Relaxed structures: Au2ZnGa2

Films of Au2ZnGa2 with (0001) faces were cut to different thicknesses. Each has the bulk's composition, and bare surfaces. Indices refer to the conventional cell of the ordered crystal (P-3m1). The in-plane lattice was held at the bulk's, and all atoms relaxed.

Au2ZnGa2 (P-3m1), relaxed in r2SCAN (VASP):
{"group": "P-3m1", "cell": {"a": 4.407, "c": 5.317}, "sites": [["Au", "2d", "1/3", "2/3", 0.1844], ["Ga", "2d", "1/3", "2/3", 0.6646], ["Zn", "1a", 0, 0, 0]]}

Au2ZnGa2 (P-3m1), relaxed in PBEsol (VASP):
{"group": "P-3m1", "cell": {"a": 4.388, "c": 5.282}, "sites": [["Au", "2d", "1/3", "2/3", 0.1775], ["Ga", "2d", "1/3", "2/3", 0.6603], ["Zn", "1a", 0, 0, 0]]}

The (0001) surface of Au2ZnGa2 (P-3m1), 5.3 Å film, relaxed in r2SCAN (VASP):
5
Lattice="4.4069 0 0 -2.2034 3.8165 0 0 0 16.5754" pbc="T T F"
Ga 0 2.544 6.682
Au 2.203 1.272 7.034
Zn 0 0 8.288
Au 0 2.544 9.541
Ga 2.203 1.272 9.893

The (0001) surface of Au2ZnGa2 (P-3m1), 5.3 Å film, relaxed in PBEsol (VASP):
5
Lattice="4.3877 0 0 -2.1939 3.7999 0 0 0 16.5754" pbc="T T F"
Ga 0 2.533 6.684
Au 2.194 1.267 7.066
Zn 0 0 8.288
Au 0 2.533 9.51
Ga 2.194 1.267 9.892

The (0001) surface of Au2ZnGa2 (P-3m1), 10.5 Å film, relaxed in r2SCAN (VASP):
10
Lattice="4.4069 0 0 -2.2034 3.8165 0 0 0 21.8415" pbc="T T F"
Ga 0 2.544 6.395
Au 2.203 1.272 6.952
Zn 0 0 8.035
Au 0 2.544 9.28
Ga 2.203 1.272 9.894
Ga 0 2.544 11.947
Au 2.203 1.272 12.562
Zn 0 0 13.807
Au 0 2.544 14.889
Ga 2.203 1.272 15.447

The (0001) surface of Au2ZnGa2 (P-3m1), 10.5 Å film, relaxed in PBEsol (VASP):
10
Lattice="4.3877 0 0 -2.1939 3.7999 0 0 0 21.8415" pbc="T T F"
Ga 0 2.533 6.432
Au 2.194 1.267 7.034
Zn 0 0 8.104
Au 0 2.533 9.273
Ga 2.194 1.267 9.918
Ga 0 2.533 11.923
Au 2.194 1.267 12.569
Zn 0 0 13.738
Au 0 2.533 14.808
Ga 2.194 1.267 15.41

The (0001) surface of Au2ZnGa2 (P-3m1), 15.8 Å film, relaxed in r2SCAN (VASP):
15
Lattice="4.4069 0 0 -2.2034 3.8165 0 0 0 27.1077" pbc="T T F"
Ga 0 2.544 6.38
Au 2.203 1.272 6.871
Zn 0 0 8.012
Au 0 2.544 9.226
Ga 2.203 1.272 9.821
Ga 0 2.544 11.818
Au 2.203 1.272 12.457
Zn 0 0 13.554
Au 0 2.544 14.651
Ga 2.203 1.272 15.29
Ga 0 2.544 17.287
Au 2.203 1.272 17.882
Zn 0 0 19.096
Au 0 2.544 20.236
Ga 2.203 1.272 20.728

The (0001) surface of Au2ZnGa2 (P-3m1), 15.8 Å film, relaxed in PBEsol (VASP):
15
Lattice="4.3877 0 0 -2.1939 3.7999 0 0 0 27.1077" pbc="T T F"
Ga 0 2.533 6.385
Au 2.194 1.267 7.057
Zn 0 0 8.078
Au 0 2.533 9.185
Ga 2.194 1.267 9.934
Ga 0 2.533 11.764
Au 2.194 1.267 12.569
Zn 0 0 13.554
Au 0 2.533 14.538
Ga 2.194 1.267 15.344
Ga 0 2.533 17.174
Au 2.194 1.267 17.922
Zn 0 0 19.029
Au 0 2.533 20.051
Ga 2.194 1.267 20.723
